Relaxed structures: Ta2WSi6

Films of Ta2WSi6 with (001) faces were cut to different thicknesses. Each has the bulk's composition, and bare surfaces. Indices refer to the conventional cell of the ordered crystal (C222). On the hexagonal axes of the simpler crystal in which Ta and W aren't told apart, (001) is of the type {0001}. The in-plane lattice was held at the bulk's, and all atoms relaxed.

The (001) surface of Ta2WSi6 (C222), 6.5 Å film, relaxed in PBEsol (Quantum ESPRESSO):
9
Lattice="4.7288 0.0001 0 -2.332 4.0763 0 0 0 17.3604" pbc="T T F"
Si -0.023 1.405 6.442
Si 2.42 2.671 6.442
Ta 2.364 0 6.578
Si 1.132 0.648 8.68
W -1.166 2.038 8.68
Si 1.264 3.429 8.68
Ta 1.198 2.038 10.783
Si 3.529 0.732 10.919
Si -1.132 3.344 10.919

The (001) surface of Ta2WSi6 (C222), 13.0 Å film, relaxed in PBEsol (Quantum ESPRESSO):
18
Lattice="4.7288 0.0001 0 -2.332 4.0763 0 0 0 23.8813" pbc="T T F"
Si -0.042 1.407 6.447
Si 2.439 2.669 6.447
Ta 2.364 0 6.571
Si 1.128 0.655 8.653
W -1.166 2.038 8.729
Si 1.269 3.421 8.653
Si 3.605 0.643 10.838
Si -1.209 3.433 10.838
Ta 1.198 2.038 10.857
Ta 2.364 0 13.024
Si 0.015 1.294 13.043
Si 2.382 2.782 13.043
Si 1.136 0.64 15.228
W -1.166 2.038 15.153
Si 1.261 3.436 15.228
Ta 1.198 2.038 17.31
Si 3.537 0.749 17.434
Si -1.14 3.327 17.434

The (001) surface of Ta2WSi6 (C222), 19.6 Å film, relaxed in PBEsol (Quantum ESPRESSO):
27
Lattice="4.7288 0.0001 0 -2.332 4.0763 0 0 0 30.4022" pbc="T T F"
Si -0.036 1.403 6.45
Si 2.433 2.673 6.45
Ta 2.364 0 6.568
Si 1.131 0.655 8.653
W -1.166 2.038 8.731
Si 1.266 3.422 8.653
Si 3.603 0.639 10.831
Si -1.207 3.437 10.831
Ta 1.198 2.038 10.86
Ta 2.364 0 13.018
Si -0.007 1.303 13.034
Si 2.404 2.773 13.034
Si 1.148 0.657 15.201
W -1.166 2.038 15.201
Si 1.249 3.42 15.201
Si 3.609 0.666 17.368
Ta 1.198 2.038 17.384
Si -1.212 3.41 17.368
Ta 2.364 0 19.542
Si 0.019 1.294 19.571
Si 2.377 2.782 19.571
Si 1.138 0.643 21.749
W -1.166 2.038 21.671
Si 1.259 3.433 21.749
Ta 1.198 2.038 23.834
Si 3.537 0.742 23.952
Si -1.141 3.334 23.952
